Relaxed structures: CoFe2O4

Biaxial strain was applied to CoFe2O4 in the (001) plane. Positive strain is tensile. Indices refer to the conventional cell of the ordered crystal (Fd-3m). The atoms and the rest of the lattice relaxed, so that the only stress is the imposed one.

CoFe2O4 (Fd-3m), spin-polarized, relaxed in PBEsol (VASP):
{"group": "Fd-3m", "origin": 2, "cell": {"a": 8.017}, "sites": [["Co", "8b", 0.125, 0.125, 0.625], ["Fe", "16c", 0, 0, 0], ["O", "32e", 0.0108, 0.0108, 0.2392]]}

CoFe2O4 (Fd-3m), +0.5% biaxial strain in the (001) plane, spin-polarized, relaxed in PBEsol (VASP):
{"group": "I4_1/amd", "origin": 2, "cell": {"a": 5.697, "c": 7.959}, "sites": [["Co", "4a", 0, 0.25, 0.875], ["Fe", "8d", 0, 0, 0.5], ["O", "16h", 0, 0.0231, 0.2593]]}

CoFe2O4 (Fd-3m), +1% biaxial strain in the (001) plane, spin-polarized, relaxed in PBEsol (VASP):
{"group": "I4_1/amd", "origin": 2, "cell": {"a": 5.725, "c": 7.9}, "sites": [["Co", "4a", 0, 0.25, 0.875], ["Fe", "8d", 0, 0, 0.5], ["O", "16h", 0, 0.0248, 0.2578]]}

CoFe2O4 (Fd-3m), +1% biaxial strain in the (001) plane, spin-polarized, relaxed in LAK (VASP) (doubtful):
{"group": "I4_1/amd", "origin": 2, "cell": {"a": 6.082, "c": 8.413}, "sites": [["Co", "4a", 0, 0.25, 0.875], ["Fe", "8d", 0, 0, 0.5], ["O", "16h", 0, 0.0224, 0.258]]}

CoFe2O4 (Fd-3m), +1.5% biaxial strain in the (001) plane, spin-polarized, relaxed in PBEsol (VASP):
{"group": "I4_1/amd", "origin": 2, "cell": {"a": 5.754, "c": 7.84}, "sites": [["Co", "4a", 0, 0.25, 0.875], ["Fe", "8d", 0, 0, 0.5], ["O", "16h", 0, 0.0265, 0.2563]]}

CoFe2O4 (Fd-3m), +1.5% biaxial strain in the (001) plane, spin-polarized, relaxed in LAK (VASP) (doubtful):
{"group": "I4_1/amd", "origin": 2, "cell": {"a": 6.112, "c": 8.361}, "sites": [["Co", "4a", 0, 0.25, 0.875], ["Fe", "8d", 0, 0, 0.5], ["O", "16h", 0, 0.0235, 0.257]]}

CoFe2O4 (Fd-3m), +1.5% biaxial strain in the (001) plane, other dimensions held, spin-polarized, relaxed in PBEsol (VASP):
{"group": "I4_1/amd", "origin": 2, "cell": {"a": 5.754, "c": 8.017}, "sites": [["Co", "4a", 0, 0.25, 0.875], ["Fe", "8d", 0, 0, 0.5], ["O", "16h", 0, 0.0244, 0.2596]]}

CoFe2O4 (Fd-3m), +1.5% biaxial strain in the (001) plane, other dimensions held, spin-polarized, relaxed in LAK (VASP) (doubtful):
{"group": "I4_1/amd", "origin": 2, "cell": {"a": 6.112, "c": 8.516}, "sites": [["Co", "4a", 0, 0.25, 0.875], ["Fe", "8d", 0, 0, 0.5], ["O", "16h", 0, 0.0223, 0.2591]]}
